Tetragonal TaTiMoPd from first principles

This crystal was derived from HfTiMoPd (P4mm) by replacing Hf by Ta.

r2SCAN: meta-GGA DFT (VASP), gave the structure
HSE06: hybrid DFT (VASP), at the r2SCAN geometry
PBEsol: plane-wave DFT (VASP), relaxed for itself
RPA@r2SCAN: random-phase approximation (VASP), at the r2SCAN geometry

Computing times, on virtual CPUs of a shared Intel Xeon server
Method | k-points | One run
r2SCAN (VASP) | 11×11×6 | not given
r2SCAN (GPAW) | 11×11×6 | 2.5 min on 4 CPUs
PBEsol (VASP) | 11×11×6 | not given
mBEEF (VASP) | 11×11×6 | not given
r2SCAN+rVV10 (VASP) | 11×11×6 | not given
HSE06 (VASP) | 10×10×6 | not given
RPA@r2SCAN (VASP) | n/a | not given
One run is the wall time to compute the 4-atom cell from scratch, at fixed geometry with those k-points, plus any analysis of its bands, orbitals and charges, which differs between methods. HSE06 (VASP) takes its exact exchange from every second k-point along each axis. The RPA's time for a cell covers about twenty starts of its program, on the primitive cell and several k-meshes, which count as one run.

The RPA's numerical error is about 5 meV per atom in a crystal with a clear gap and 15 in one without, or at times three times that, so it doesn't resolve smaller differences. The Fermi velocity is from interpolated bands, which at times puts it 10 to 20% too low. HSE06 tends to make a metal's bands too wide and its moments too large, so a GGA is often nearer to measurement. The density of states is a broadened average over interpolated bands, and can be 20% or more from the value at the Fermi level itself.

The crystal is tetragonal (P4mm). Its primitive cell in JSON:
{"lattice_angstrom": [[-3.224, 0.0, 0.0], [0.0, -3.224, 0.0], [0.0, 0.0, 6.234]], "species": ["Ti", "Mo", "Pd", "Ta"], "fractional": [[0.0, 0.0, 0.482], [0.5, 0.5, 0.2439], [0.5, 0.5, 0.7378], [0.0, 0.0, 0.0047]]}

Property | Method and value
Formation energy (eV/atom) | r2SCAN gives −0.329, PBEsol gives −0.326, RPA@r2SCAN gives −0.304
Volume per atom (Å³) | r2SCAN gives 16.20, PBEsol gives 15.81
Density of states at E_F (states/eV per atom) | r2SCAN gives 0.72, HSE06 gives 0.49, PBEsol gives 0.78
Mean Fermi velocity (10⁵ m/s) | r2SCAN gives 3.6, HSE06 gives 5.1, PBEsol gives 3.5

It has no band gap in r2SCAN. It has none in HSE06 either.

At 0 K, the machine-learned potential PET-OMat-S finds no imaginary vibration in a supercell of 16 atoms.